Relaxed structures: NbPd3

In NbPd3, a fraction x of the Nb atoms was replaced by Ta. Every composition used one cell of 8 atoms with 2 of these sites, and the atoms and the lattice relaxed.

NbPd3 (P63/mmc), relaxed in r2SCAN (our DFT code):
{"group": "P6_3/mmc", "cell": {"a": 5.509, "c": 4.656}, "sites": [["Nb", "2c", "1/3", "2/3", 0.25], ["Pd", "6h", 0.168, 0.336, 0.75]]}

NbPd3 (P63/mmc), relaxed in PBEsol (our DFT code):
{"group": "P6_3/mmc", "cell": {"a": 5.479, "c": 4.614}, "sites": [["Nb", "2c", "1/3", "2/3", 0.25], ["Pd", "6h", 0.1679, 0.3359, 0.75]]}

NbPd3 (P63/mmc), relaxed in vdW-DF3-opt2 (Quantum ESPRESSO):
{"group": "P6_3/mmc", "cell": {"a": 5.515, "c": 4.648}, "sites": [["Nb", "2c", "1/3", "2/3", 0.25], ["Pd", "6h", 0.1681, 0.3362, 0.75]]}

NbPd3 (P63/mmc), relaxed in LDA (VASP):
{"group": "P6_3/mmc", "cell": {"a": 5.44, "c": 4.584}, "sites": [["Nb", "2c", "1/3", "2/3", 0.25], ["Pd", "6h", 0.1679, 0.3357, 0.75]]}

NbPd3 (P63/mmc), relaxed in LAK (VASP):
{"group": "P6_3/mmc", "cell": {"a": 5.631, "c": 4.752}, "sites": [["Nb", "2c", "1/3", "2/3", 0.25], ["Pd", "6h", 0.1687, 0.3373, 0.75]]}

NbPd3 (P63/mmc), relaxed in HSE06 (our DFT code):
{"group": "P6_3/mmc", "cell": {"a": 5.488, "c": 4.652}, "sites": [["Nb", "2c", "1/3", "2/3", 0.25], ["Pd", "6h", 0.1682, 0.3364, 0.75]]}

TaNbPd6 (P-6m2), relaxed in PBEsol (our DFT code):
{"group": "P-6m2", "cell": {"a": 5.478, "c": 4.61}, "sites": [["Nb", "1d", "1/3", "2/3", 0.5], ["Pd", "3j", 0.0027, 0.5013, 0], ["Pd", "3k", 0.3308, 0.1654, 0.5], ["Ta", "1a", 0, 0, 0]]}

TaNbPd6 (P-6m2), relaxed in vdW-DF3-opt2 (Quantum ESPRESSO):
{"group": "P-6m2", "cell": {"a": 5.513, "c": 4.644}, "sites": [["Nb", "1d", "1/3", "2/3", 0.5], ["Pd", "3j", 0.003, 0.5015, 0], ["Pd", "3k", 0.3303, 0.1652, 0.5], ["Ta", "1a", 0, 0, 0]]}

TaNbPd6 (P-6m2), relaxed in LDA (VASP):
{"group": "P-6m2", "cell": {"a": 5.44, "c": 4.582}, "sites": [["Nb", "1d", "1/3", "2/3", 0.5], ["Pd", "3j", 0.0025, 0.5012, 0], ["Pd", "3k", 0.331, 0.1655, 0.5], ["Ta", "1a", 0, 0, 0]]}

TaNbPd6 (P-6m2), relaxed in LAK (VASP):
{"group": "P-6m2", "cell": {"a": 5.625, "c": 4.739}, "sites": [["Nb", "1d", "1/3", "2/3", 0.5], ["Pd", "3j", 0.004, 0.502, 0], ["Pd", "3k", 0.3289, 0.1645, 0.5], ["Ta", "1a", 0, 0, 0]]}

TaNbPd6 (P-6m2), relaxed in HSE06 (our DFT code):
{"group": "P-6m2", "cell": {"a": 5.489, "c": 4.647}, "sites": [["Nb", "1d", "1/3", "2/3", 0.5], ["Pd", "3j", 0.0032, 0.5016, 0], ["Pd", "3k", 0.3304, 0.1652, 0.5], ["Ta", "1a", 0, 0, 0]]}

TaPd3 (P63/mmc), relaxed in r2SCAN (our DFT code):
{"group": "P6_3/mmc", "cell": {"a": 5.503, "c": 4.643}, "sites": [["Pd", "6h", 0.1682, 0.3364, 0.75], ["Ta", "2c", "1/3", "2/3", 0.25]]}

TaPd3 (P63/mmc), relaxed in PBEsol (our DFT code):
{"group": "P6_3/mmc", "cell": {"a": 5.476, "c": 4.609}, "sites": [["Pd", "6h", 0.168, 0.3361, 0.75], ["Ta", "2c", "1/3", "2/3", 0.25]]}

TaPd3 (P63/mmc), relaxed in vdW-DF3-opt2 (Quantum ESPRESSO):
{"group": "P6_3/mmc", "cell": {"a": 5.51, "c": 4.642}, "sites": [["Pd", "6h", 0.1682, 0.3364, 0.75], ["Ta", "2c", "1/3", "2/3", 0.25]]}

TaPd3 (P63/mmc), relaxed in LAK (VASP):
{"group": "P6_3/mmc", "cell": {"a": 5.619, "c": 4.731}, "sites": [["Pd", "6h", 0.1689, 0.3378, 0.75], ["Ta", "2c", "1/3", "2/3", 0.25]]}
